Relaxed structures: AlB2P2As

Films of AlB2P2As with (100) faces were cut to different thicknesses. Each has the bulk's composition, and bare surfaces. Indices refer to the conventional cell of the ordered crystal (C2). The in-plane lattice was held at the bulk's, and all atoms relaxed.

AlB2P2As (C2), relaxed in PBEsol:
{"group": "C2", "cell": {"a": 10.737, "b": 4.934, "c": 6.991, "beta": 106.75}, "sites": [["Al", "4c", 0.1611, 0.1677, 0.5905], ["As", "4c", 0.1447, 0.4085, 0.2908], ["B", "4c", 0.0099, 0.6726, 0.7748], ["B", "4c", 0.1611, 0.1648, 0.0602], ["P", "2a", 0, 0.9296, 0], ["P", "2b", 0, 0.8427, 0.5], ["P", "4c", 0.1708, 0.4503, 0.8602]]}

AlB2P2As (C2), relaxed in r2SCAN:
{"group": "C2", "cell": {"a": 10.815, "b": 4.948, "c": 7.023, "beta": 106.99}, "sites": [["Al", "4c", 0.1617, 0.1671, 0.5905], ["As", "4c", 0.1457, 0.4092, 0.2932], ["B", "4c", 0.0096, 0.6714, 0.7741], ["B", "4c", 0.1613, 0.1656, 0.062], ["P", "2a", 0, 0.929, 0], ["P", "2b", 0, 0.8477, 0.5], ["P", "4c", 0.1703, 0.4483, 0.859]]}

The (100) surface of AlB2P2As (C2), 5.1 Å film, relaxed in HSE06:
12
Lattice="7.0026 0 0 0 4.9367 0 0 0 16.5116" pbc="T T F"
As 3.043 4.585 6.267
P 7 4.589 6.584
Al 5.049 3.386 6.77
B 1.507 3.482 6.991
B 3.217 0.687 8.21
B 6.885 0.687 8.301
P 5.051 1.595 8.256
P 1.55 1.972 8.256
B 1.592 3.482 9.521
Al 5.053 3.386 9.741
P 3.102 4.589 9.928
As 0.057 4.585 10.245

The (100) surface of AlB2P2As (C2), 5.1 Å film, relaxed in PBEsol:
12
Lattice="6.9912 0 0 0 4.9338 0 0 0 16.5116" pbc="T T F"
As 2.985 4.602 6.272
P 0.011 4.584 6.611
Al 5.012 3.407 6.787
B 1.494 3.462 7.061
B 3.213 0.68 8.201
B 6.872 0.68 8.311
P 5.043 1.595 8.256
P 1.547 1.941 8.256
B 1.6 3.462 9.451
Al 5.073 3.407 9.725
P 3.083 4.584 9.9
As 0.109 4.602 10.239

The (100) surface of AlB2P2As (C2), 5.1 Å film, relaxed in r2SCAN:
12
Lattice="7.022 0 0 0 4.9481 0 0 0 16.5116" pbc="T T F"
As 3.055 4.585 6.261
P 7.019 4.598 6.586
Al 5.067 3.391 6.757
B 1.511 3.491 6.985
B 3.231 0.693 8.213
B 6.899 0.693 8.298
P 5.065 1.611 8.256
P 1.554 1.985 8.256
B 1.597 3.491 9.527
Al 5.063 3.391 9.755
P 3.111 4.598 9.926
As 0.053 4.585 10.25

The (100) surface of AlB2P2As (C2), 10.3 Å film, relaxed in HSE06:
24
Lattice="7.0026 0 0 0 4.9367 0 0 0 21.6525" pbc="T T F"
As 3.043 4.655 6.419
P 0.028 4.603 6.474
Al 5.066 3.473 6.812
B 1.503 3.521 7.032
P 5.009 1.632 8.137
B 6.896 0.773 8.169
B 3.146 0.788 8.28
P 1.543 2.047 8.294
Al 4.9 3.223 9.849
As 6.926 4.448 9.805
B 1.593 3.24 9.964
P 3.056 4.623 9.952
B 3.056 0.772 11.689
P 1.594 2.155 11.701
Al 6.751 0.755 11.804
As 4.726 1.979 11.847
B 1.503 3.256 13.373
P 3.106 4.515 13.358
B 4.756 3.241 13.483
P 6.643 4.1 13.515
B 3.146 1.053 14.62
Al 6.586 1.005 14.841
P 4.621 2.135 15.178
As 1.606 2.186 15.233

The (100) surface of AlB2P2As (C2), 10.3 Å film, relaxed in PBEsol:
24
Lattice="6.9912 0 0 0 4.9338 0 0 0 21.6525" pbc="T T F"
As 3.041 4.658 6.43
P 0.052 4.607 6.487
Al 5.072 3.489 6.853
B 1.513 3.517 7.048
P 5.007 1.609 8.133
B 6.895 0.775 8.181
B 3.144 0.787 8.294
P 1.548 2.046 8.301
Al 4.892 3.216 9.837
As 6.92 4.442 9.809
B 1.596 3.236 9.967
P 3.048 4.621 9.958
B 3.046 0.769 11.685
P 1.593 2.154 11.695
Al 6.741 0.749 11.815
As 4.713 1.975 11.844
B 1.498 3.254 13.358
P 3.094 4.513 13.352
B 4.737 3.242 13.472
P 6.626 4.075 13.519
B 3.128 1.05 14.604
Al 6.561 1.022 14.799
P 4.589 2.141 15.166
As 1.6 2.191 15.222

The (100) surface of AlB2P2As (C2), 10.3 Å film, relaxed in r2SCAN:
24
Lattice="7.022 0 0 0 4.9481 0 0 0 21.6525" pbc="T T F"
As 3.051 4.661 6.41
P 0.017 4.604 6.468
Al 5.071 3.473 6.789
B 1.503 3.528 7.013
P 5.019 1.644 8.132
B 6.907 0.772 8.163
B 3.154 0.792 8.275
P 1.544 2.055 8.279
Al 4.915 3.234 9.845
As 6.939 4.461 9.811
B 1.594 3.252 9.96
P 3.066 4.632 9.951
B 3.068 0.778 11.692
P 1.596 2.158 11.702
Al 6.769 0.76 11.807
As 4.745 1.987 11.842
B 1.508 3.266 13.377
P 3.118 4.529 13.373
B 4.777 3.246 13.489
P 6.665 4.118 13.521
B 3.159 1.054 14.639
Al 6.613 0.999 14.864
P 4.645 2.13 15.184
As 1.611 2.187 15.242

The (100) surface of AlB2P2As (C2), 15.4 Å film, relaxed in HSE06:
36
Lattice="7.0026 0 0 0 4.9367 0 0 0 26.7934" pbc="T T F"
P 0.021 4.616 6.433
As 3.044 4.682 6.426
Al 5.062 3.495 6.817
B 1.496 3.543 7.011
B 6.889 0.785 8.134
P 5.004 1.658 8.157
B 3.145 0.81 8.286
P 1.537 2.065 8.271
As 6.919 4.475 9.772
Al 4.896 3.241 9.883
B 1.583 3.261 9.935
P 3.045 4.64 9.96
B 3.023 0.775 11.718
P 1.58 2.179 11.657
Al 6.73 0.79 11.76
As 4.687 1.973 11.883
B 1.494 3.279 13.315
P 6.601 4.123 13.397
P 3.099 4.549 13.397
B 4.705 3.279 13.478
As 1.512 1.973 14.91
Al 6.472 0.79 15.033
B 3.175 0.775 15.075
P 4.619 2.179 15.136
P 3.153 4.64 16.833
Al 1.303 3.241 16.91
B 4.615 3.261 16.858
As 6.282 4.475 17.021
B 3.054 0.81 18.507
P 4.662 2.065 18.522
P 1.195 1.658 18.636
B 6.313 0.785 18.659
B 4.702 3.543 19.782
Al 1.137 3.495 19.976
P 6.178 4.616 20.36
As 3.155 4.682 20.367

The (100) surface of AlB2P2As (C2), 15.4 Å film, relaxed in PBEsol:
36
Lattice="6.9912 0 0 0 4.9338 0 0 0 26.7934" pbc="T T F"
P 0.053 4.62 6.445
As 3.053 4.689 6.45
Al 5.078 3.511 6.869
B 1.514 3.541 7.031
B 6.896 0.786 8.147
P 5.011 1.637 8.167
B 3.151 0.812 8.312
P 1.549 2.066 8.283
As 6.922 4.473 9.782
Al 4.897 3.236 9.887
B 1.594 3.258 9.946
P 3.046 4.639 9.975
B 3.015 0.768 11.724
P 1.586 2.18 11.659
Al 6.724 0.789 11.775
As 4.676 1.966 11.891
B 1.495 3.277 13.315
P 6.59 4.099 13.397
P 3.094 4.548 13.397
B 4.694 3.277 13.478
As 1.512 1.966 14.902
Al 6.455 0.789 15.018
B 3.173 0.768 15.069
P 4.602 2.18 15.134
B 4.595 3.258 16.848
P 3.143 4.639 16.818
Al 1.292 3.236 16.907
As 6.257 4.473 17.012
B 3.038 0.812 18.482
P 4.64 2.066 18.511
B 6.283 0.786 18.646
P 1.178 1.637 18.627
B 4.674 3.541 19.762
Al 1.111 3.511 19.924
P 6.135 4.62 20.349
As 3.135 4.689 20.343

The (100) surface of AlB2P2As (C2), 15.4 Å film, relaxed in r2SCAN:
36
Lattice="7.022 0 0 0 4.9481 0 0 0 26.7934" pbc="T T F"
P 0.008 4.616 6.418
As 3.05 4.687 6.408
Al 5.065 3.493 6.785
B 1.494 3.549 6.983
B 6.897 0.782 8.121
P 5.011 1.669 8.142
P 1.536 2.073 8.248
B 3.151 0.813 8.273
As 6.928 4.487 9.769
Al 4.906 3.25 9.872
B 1.582 3.273 9.926
P 3.053 4.649 9.95
B 3.033 0.78 11.714
P 1.58 2.182 11.652
Al 6.744 0.794 11.753
As 4.703 1.982 11.872
B 1.496 3.287 13.316
P 6.619 4.145 13.397
P 3.108 4.561 13.397
B 4.72 3.287 13.477
As 1.513 1.982 14.921
Al 6.494 0.794 15.041
B 3.183 0.78 15.079
P 4.636 2.182 15.141
P 3.163 4.649 16.843
Al 1.31 3.25 16.922
B 4.634 3.273 16.867
As 6.31 4.487 17.024
B 3.065 0.813 18.521
P 4.68 2.073 18.545
B 6.341 0.782 18.673
P 1.205 1.669 18.651
B 4.722 3.549 19.811
Al 1.151 3.493 20.009
P 6.208 4.616 20.375
As 3.166 4.687 20.385
